Computed properties of W2GeSi3 (Cm)

The starting structure is that of WSi2 (I4/mmm), with 1/4 of the Si replaced by Ge in one ordered arrangement.

The geometry is from PBE (GPAW, 500 eV cutoff) under symmetry constraints. Values from the machine-learned potential MACE-MPA-0 follow a separate relaxation.

Computing times, on virtual CPUs of a shared server
Method | k-points | One run
PBE (GPAW) | 13×13×6 | 3.3 min on 4 CPUs
MACE-MPA-0 | n/a | under 1 s on 1 CPU
One run is the wall time to compute the 6-atom cell from scratch, at fixed geometry with those k-points, plus any analysis of its bands, orbitals and charges, which differs between methods.

The density of states is a broadened average over interpolated bands, and can be 20% or more from the value at the Fermi level itself.

Property | Method and value
Formation energy (eV/atom) | PBE gives −0.215, MACE-MPA-0 gives −0.248
Volume per atom (Å³) | PBE gives 14.13, MACE-MPA-0 gives 13.92
Bulk modulus (GPa) | MACE-MPA-0 gives 273
Density of states at E_F (states/eV per atom) | PBE gives 0.13

It has no band gap in PBE, and the states at the Fermi level are mainly W d.

At 0 K, MACE-MPA-0 finds no imaginary vibration in a supercell of 48 atoms.

{"space_group": "Cm (No. 8)", "abc_angstrom": [8.612, 3.259, 6.525], "angles": [90, 112.23, 90], "sites": [["Si", "2a", 0.6635, 0, 0.8266], ["Si", "2a", 0.3358, 0, 0.6693], ["Si", "2a", 0.6646, 0, 0.3378], ["Ge", "2a", 0.3334, 0, 0.1655], ["W", "2a", 0.0004, 0, 0.9965], ["W", "2a", 0.0024, 0, 0.5044]]}